Computed properties of InScPBr (P4mm)

This crystal was modelled from InGaPI (P4mm; itself made from InTe by substitution) by replacing Ga by Sc, then replacing I by Br.

We optimised the atoms and lattice with plane-wave rev-vdW-DF2 in VASP, keeping the symmetry.

Computing times, on virtual CPUs of a shared server
Method | k-points | One run
rev-vdW-DF2 (VASP) | 10×10×4 | 3.2 min on 1 CPU
LAK (VASP) | 10×10×4 | 7.6 min on 2 CPUs
One run is the wall time to compute the 4-atom cell from scratch, at fixed geometry with those k-points, plus any analysis of its bands, orbitals and charges, which differs between methods.

A machine-learned potential finds that this structure, once disturbed, distorts and gains at least 141 meV per atom. The formation energy's elemental references include the Br2 molecule and orthorhombic P.

The crystal is tetragonal (P4mm). Its primitive cell in POSCAR format:
InScPBr
1.0
3.6288 0 0
0 3.6288 0
0 0 8.4169
P Sc In Br
1 1 1 1
Direct
0.5 0.5 0.1598
0 0 0.1427
0 0 0.4998
0.5 0.5 0.6977

Method | Formation energy (eV/atom) | Volume per atom (Å³)
rev-vdW-DF2 | −0.808 | 27.71

It has no band gap in rev-vdW-DF2.